NiPdPt4Ge3 (Pm)

NiPdPt4Ge3 was built from Pd2Pt4Ge3 (Amm2; itself made from Pt2Ge by substitution) by replacing 50% of the Pd by Ni in an ordered pattern.

How was it computed?
We optimised the atoms and lattice with plane-wave PBE in VASP, keeping the symmetry. For comparison we relaxed it with the machine-learned potential SevenNet-l3i5.

Computing times, on virtual CPUs of a shared server
Method | k-points | One run
PBE (VASP) | 9×6×6 | 2.8 min on 6 CPUs
r2SCAN (VASP) | 9×6×6 | 8.5 min on 12 CPUs
SevenNet-l3i5 | n/a | under 1 s on 1 CPU
One run is the wall time to compute the 9-atom cell from scratch, at fixed geometry with those k-points, plus any analysis of its bands, orbitals and charges, which differs between methods.

The density of states is a broadened average over interpolated bands, and can be 20% or more from the value at the Fermi level itself. The properties listed below are for a state with no moment on Ni.

What does the calculation predict?
Property | PBE | SevenNet-l3i5
Formation energy (eV/atom) | −0.368 | −0.402
Volume per atom (Å³) | 15.37 | 15.40
Bulk modulus (GPa) | n/a | 162
Density of states within 0.4 eV of E_F (states/eV per atom) | 0.29 | n/a

It has no band gap in PBE, and the states at the Fermi level are mainly Pt d and Ni d.

What is known of its stability?
At 0 K, SevenNet-l3i5 finds a vibration that is very soft or unstable.

Where are the atoms?
The crystal is monoclinic (Pm). Its primitive cell in POSCAR format:
NiPdPt4Ge3
1.0
3.5371 0 0
0 5.7868 3.3673
0 -5.7978 3.3862
Ge Ni Pd Pt
3 1 1 4
Direct
0 0.3336 0.6634
0 0.6592 0.3318
0.5 0.9984 0.9978
0.5 0.0149 0.6231
0.5 0.6117 0.0003
0.5 0.3871 0.3851
0 0.2654 0.9888
0 0.7345 0.7259
0 0.9952 0.2837